Relaxed structures: MoSe2

Biaxial strain was applied to a sheet of MoSe2 in its plane. Positive strain is tensile. Only the atoms relaxed in the strained cells.

A sheet of MoSe2, -1% biaxial strain in its plane, relaxed in PBE (Quantum ESPRESSO):
3
Lattice="3.2841 0 0 -1.6421 2.8441 0 0 0 16.3449" pbc="T T F"
Se 0 1.896 6.491
Mo 1.642 0.948 8.172
Se 0 1.896 9.853

A sheet of MoSe2, -0.5% biaxial strain in its plane, relaxed in PBE (Quantum ESPRESSO):
3
Lattice="3.3007 0 0 -1.6504 2.8585 0 0 0 16.3449" pbc="T T F"
Se 0 1.906 6.497
Mo 1.65 0.953 8.172
Se 0 1.906 9.847

A sheet of MoSe2, +0.5% biaxial strain in its plane, relaxed in PBE (Quantum ESPRESSO):
3
Lattice="3.3339 0 0 -1.6669 2.8872 0 0 0 16.3449" pbc="T T F"
Se 0 1.925 6.508
Mo 1.667 0.962 8.172
Se 0 1.925 9.836

A sheet of MoSe2, +1% biaxial strain in its plane, relaxed in PBE (Quantum ESPRESSO):
3
Lattice="3.3505 0 0 -1.6752 2.9016 0 0 0 16.3449" pbc="T T F"
Se 0 1.934 6.514
Mo 1.675 0.967 8.172
Se 0 1.934 9.83
